Relaxed structures: YPd2Si

Films of YPd2Si were cut with (10-10) or (11-20) faces. Each has the bulk's composition, and bare surfaces. Indices refer to the conventional cell of the ordered crystal (P63/mmc). The in-plane lattice was held at the bulk's, and all atoms relaxed.

YPd2Si (P63/mmc), relaxed in PBEsol:
{"group": "P6_3/mmc", "cell": {"a": 4.242, "c": 9.021}, "sites": [["Pd", "4f", "1/3", "2/3", 0.5762], ["Si", "2a", 0, 0, 0], ["Y", "2c", "1/3", "2/3", 0.25]]}

YPd2Si (P63/mmc), relaxed in r2SCAN+D3(BJ)-ATM:
{"group": "P6_3/mmc", "cell": {"a": 4.254, "c": 9.09}, "sites": [["Pd", "4f", "1/3", "2/3", 0.5757], ["Si", "2a", 0, 0, 0], ["Y", "2c", "1/3", "2/3", 0.25]]}

The (10-10) surface of YPd2Si (P63/mmc), 14.7 Å film, relaxed in r2SCAN:
32
Lattice="4.265 0 0 0 9.1406 0 0 0 26.4698" pbc="T T F"
Pd 0 5.236 6.558
Pd 0 8.475 6.558
Y 0 2.285 6.688
Si 2.132 4.604 7.626
Si 2.132 9.106 7.626
Y 0 6.855 8.878
Pd 0 0.732 8.972
Pd 0 3.839 8.972
Pd 2.132 5.254 10.109
Pd 2.132 8.457 10.109
Y 2.132 2.285 10.191
Si 0 4.572 11.417
Si 0 9.139 11.417
Pd 2.132 0.668 12.607
Pd 2.132 3.902 12.607
Y 2.132 6.855 12.569
Y 0 2.285 13.901
Pd 0 5.239 13.862
Pd 0 8.472 13.862
Si 2.132 0.001 15.053
Si 2.132 4.569 15.053
Y 0 6.855 16.279
Pd 0 0.684 16.361
Pd 0 3.886 16.361
Pd 2.132 5.302 17.498
Pd 2.132 8.409 17.498
Y 2.132 2.285 17.592
Si 0 0.034 18.844
Si 0 4.536 18.844
Y 2.132 6.855 19.782
Pd 2.132 0.666 19.912
Pd 2.132 3.905 19.912

The (10-10) surface of YPd2Si (P63/mmc), 14.7 Å film, relaxed in PBEsol:
32
Lattice="4.2416 0 0 0 9.0208 0 0 0 26.4698" pbc="T T F"
Pd 0 5.208 6.606
Pd 0 8.323 6.606
Y 0 2.255 6.706
Si 2.121 4.578 7.662
Si 2.121 8.953 7.662
Y 0 6.766 8.925
Pd 0 0.734 8.982
Pd 0 3.776 8.982
Pd 2.121 5.187 10.131
Pd 2.121 8.344 10.131
Y 2.121 2.255 10.202
Si 0 0 11.423
Si 0 4.511 11.423
Pd 2.121 0.676 12.613
Pd 2.121 3.835 12.613
Y 2.121 6.766 12.574
Y 0 2.255 13.895
Pd 0 5.186 13.857
Pd 0 8.345 13.857
Si 2.121 0 15.046
Si 2.121 4.51 15.046
Pd 0 0.677 16.338
Pd 0 3.834 16.338
Y 0 6.766 16.268
Y 2.121 2.255 17.545
Pd 2.121 5.245 17.488
Pd 2.121 8.286 17.488
Si 0 0.067 18.807
Si 0 4.443 18.807
Y 2.121 6.766 19.764
Pd 2.121 0.697 19.864
Pd 2.121 3.813 19.864

The (10-10) surface of YPd2Si (P63/mmc), 14.7 Å film, relaxed in r2SCAN+D3(BJ)-ATM:
32
Lattice="4.2542 0 0 0 9.0902 0 0 0 26.4698" pbc="T T F"
Pd 0 5.226 6.572
Pd 0 8.41 6.572
Y 0 2.273 6.69
Si 2.127 4.582 7.637
Si 2.127 9.053 7.637
Y 0 6.818 8.897
Pd 0 0.732 8.978
Pd 0 3.813 8.978
Pd 2.127 5.229 10.119
Pd 2.127 8.406 10.119
Y 2.127 2.273 10.196
Si 0 4.548 11.42
Si 0 9.088 11.42
Pd 2.127 0.672 12.609
Pd 2.127 3.873 12.609
Y 2.127 6.818 12.573
Y 0 2.273 13.896
Pd 0 5.218 13.861
Pd 0 8.418 13.861
Si 2.127 0.002 15.05
Si 2.127 4.543 15.05
Y 0 6.818 16.274
Pd 0 0.684 16.351
Pd 0 3.861 16.351
Pd 2.127 5.277 17.492
Pd 2.127 8.358 17.492
Y 2.127 2.273 17.573
Si 0 0.037 18.832
Si 0 4.508 18.832
Y 2.127 6.818 19.78
Pd 2.127 0.68 19.898
Pd 2.127 3.865 19.898

The (11-20) surface of YPd2Si (P63/mmc), 10.6 Å film, relaxed in r2SCAN:
40
Lattice="9.1406 0 0 0 7.3872 0 0 0 21.4838" pbc="T T F"
Y 6.855 1.274 6.515
Y 2.285 6.114 6.515
Pd 0.698 1.297 6.565
Pd 3.872 1.297 6.565
Si 0 3.694 6.623
Si 4.57 3.694 6.623
Pd 5.269 6.09 6.565
Pd 8.442 6.09 6.565
Si 0 0 8.545
Si 4.57 0 8.545
Y 2.285 2.437 8.59
Y 6.855 4.951 8.59
Pd 5.31 2.475 8.663
Pd 8.401 2.475 8.663
Pd 0.74 4.913 8.663
Pd 3.83 4.913 8.663
Y 6.855 1.147 10.742
Pd 0.673 1.235 10.742
Pd 3.897 1.235 10.742
Si 0 3.694 10.742
Si 4.57 3.694 10.742
Y 2.285 6.24 10.742
Pd 5.243 6.152 10.742
Pd 8.467 6.152 10.742
Pd 5.31 2.475 12.82
Pd 8.401 2.475 12.82
Pd 0.74 4.913 12.82
Pd 3.83 4.913 12.82
Si 0 0 12.939
Si 4.57 0 12.939
Y 2.285 2.437 12.893
Y 6.855 4.951 12.893
Pd 0.698 1.297 14.919
Pd 3.872 1.297 14.919
Si 0 3.694 14.86
Si 4.57 3.694 14.86
Pd 5.269 6.09 14.919
Pd 8.442 6.09 14.919
Y 6.855 1.274 14.969
Y 2.285 6.114 14.969

The (11-20) surface of YPd2Si (P63/mmc), 10.6 Å film, relaxed in PBEsol:
40
Lattice="9.0208 0 0 0 7.3467 0 0 0 21.4838" pbc="T T F"
Y 6.766 1.255 6.521
Y 2.255 6.092 6.521
Pd 0.699 1.289 6.578
Pd 3.811 1.289 6.578
Si 0 3.673 6.641
Si 4.51 3.673 6.641
Pd 5.209 6.058 6.578
Pd 8.322 6.058 6.578
Si 0 0 8.561
Si 4.51 0 8.561
Y 2.255 2.42 8.601
Y 6.766 4.927 8.601
Pd 5.249 2.457 8.671
Pd 8.282 2.457 8.671
Pd 0.739 4.89 8.671
Pd 3.772 4.89 8.671
Y 6.766 1.145 10.742
Pd 0.674 1.229 10.742
Pd 3.836 1.229 10.742
Si 0 3.673 10.742
Si 4.51 3.673 10.742
Pd 5.185 6.118 10.742
Pd 8.347 6.118 10.742
Y 2.255 6.201 10.742
Pd 5.249 2.457 12.813
Pd 8.282 2.457 12.813
Pd 0.739 4.89 12.813
Pd 3.772 4.89 12.813
Si 0 0 12.922
Si 4.51 0 12.922
Y 2.255 2.42 12.883
Y 6.766 4.927 12.883
Si 0 3.673 14.842
Si 4.51 3.673 14.842
Pd 0.699 1.289 14.905
Pd 3.811 1.289 14.905
Pd 5.209 6.058 14.905
Pd 8.322 6.058 14.905
Y 6.766 1.255 14.962
Y 2.255 6.092 14.962

The (11-20) surface of YPd2Si (P63/mmc), 10.6 Å film, relaxed in r2SCAN+D3(BJ)-ATM:
40
Lattice="9.0902 0 0 0 7.3684 0 0 0 21.4838" pbc="T T F"
Y 6.818 1.279 6.509
Y 2.273 6.089 6.509
Pd 0.704 1.293 6.569
Pd 3.841 1.293 6.569
Si 0 3.684 6.627
Si 4.545 3.684 6.627
Pd 5.249 6.076 6.569
Pd 8.386 6.076 6.569
Si 0 0 8.549
Si 4.545 0 8.549
Y 2.273 2.431 8.598
Y 6.818 4.938 8.598
Pd 5.284 2.466 8.667
Pd 8.351 2.466 8.667
Pd 0.739 4.902 8.667
Pd 3.806 4.902 8.667
Y 6.818 1.145 10.742
Pd 0.676 1.232 10.742
Pd 3.869 1.232 10.742
Si 0 3.684 10.742
Si 4.545 3.684 10.742
Pd 5.221 6.137 10.742
Pd 8.414 6.137 10.742
Y 2.273 6.224 10.742
Pd 5.284 2.466 12.817
Pd 8.351 2.466 12.817
Pd 0.739 4.902 12.817
Pd 3.806 4.902 12.817
Si 0 0 12.935
Si 4.545 0 12.935
Y 2.273 2.431 12.886
Y 6.818 4.938 12.886
Pd 0.704 1.293 14.915
Pd 3.841 1.293 14.915
Si 0 3.684 14.856
Si 4.545 3.684 14.856
Pd 5.249 6.076 14.915
Pd 8.386 6.076 14.915
Y 6.818 1.279 14.975
Y 2.273 6.089 14.975
